Relaxed structures: Sr3Ti2O7

In Sr3Ti2O7, every Ti atom was replaced by Sn or Hf. Each began in the structure of Sr3Ti2O7, and the atoms and the lattice relaxed within its symmetry.

Sr3Sn2O7 (I4/mmm), unstable to distortion according to a learned potential, relaxed in r2SCAN:
{"group": "I4/mmm", "cell": {"a": 4.063, "c": 20.671}, "sites": [["O", "2a", 0, 0, 0], ["O", "4e", 0, 0, 0.1979], ["O", "8g", 0, 0.5, 0.097], ["Sn", "4e", 0, 0, 0.0989], ["Sr", "2b", 0, 0, 0.5], ["Sr", "4e", 0, 0, 0.3143]]}

Sr3Sn2O7 (I4/mmm), unstable to distortion according to a learned potential, relaxed in PBE:
{"group": "I4/mmm", "cell": {"a": 4.116, "c": 20.806}, "sites": [["O", "2a", 0, 0, 0], ["O", "4e", 0, 0, 0.1986], ["O", "8g", 0, 0.5, 0.0974], ["Sn", "4e", 0, 0, 0.0994], ["Sr", "2b", 0, 0, 0.5], ["Sr", "4e", 0, 0, 0.3143]]}

Sr3Hf2O7 (I4/mmm), unstable to distortion according to a learned potential, relaxed in r2SCAN:
{"group": "I4/mmm", "cell": {"a": 4.108, "c": 20.902}, "sites": [["Hf", "4e", 0, 0, 0.0996], ["O", "2a", 0, 0, 0], ["O", "4e", 0, 0, 0.1986], ["O", "8g", 0, 0.5, 0.0979], ["Sr", "2b", 0, 0, 0.5], ["Sr", "4e", 0, 0, 0.3135]]}

Sr3Hf2O7 (I4/mmm), unstable to distortion according to a learned potential, relaxed in PBE:
{"group": "I4/mmm", "cell": {"a": 4.142, "c": 21.029}, "sites": [["Hf", "4e", 0, 0, 0.0998], ["O", "2a", 0, 0, 0], ["O", "4e", 0, 0, 0.1989], ["O", "8g", 0, 0.5, 0.0982], ["Sr", "2b", 0, 0, 0.5], ["Sr", "4e", 0, 0, 0.3133]]}

Sr3Hf2O7 (I4/mmm), held on the lattice of Sr3Ti2O7, relaxed in r2SCAN:
{"group": "I4/mmm", "cell": {"a": 3.902, "c": 20.343}, "sites": [["Hf", "4e", 0, 0, 0.1002], ["O", "2a", 0, 0, 0], ["O", "4e", 0, 0, 0.2006], ["O", "8g", 0, 0.5, 0.0969], ["Sr", "2b", 0, 0, 0.5], ["Sr", "4e", 0, 0, 0.3133]]}

Sr3Hf2O7 (I4/mmm), held on the lattice of Sr3Ti2O7, relaxed in PBE:
{"group": "I4/mmm", "cell": {"a": 3.933, "c": 20.466}, "sites": [["Hf", "4e", 0, 0, 0.1003], ["O", "2a", 0, 0, 0], ["O", "4e", 0, 0, 0.2008], ["O", "8g", 0, 0.5, 0.0971], ["Sr", "2b", 0, 0, 0.5], ["Sr", "4e", 0, 0, 0.3131]]}
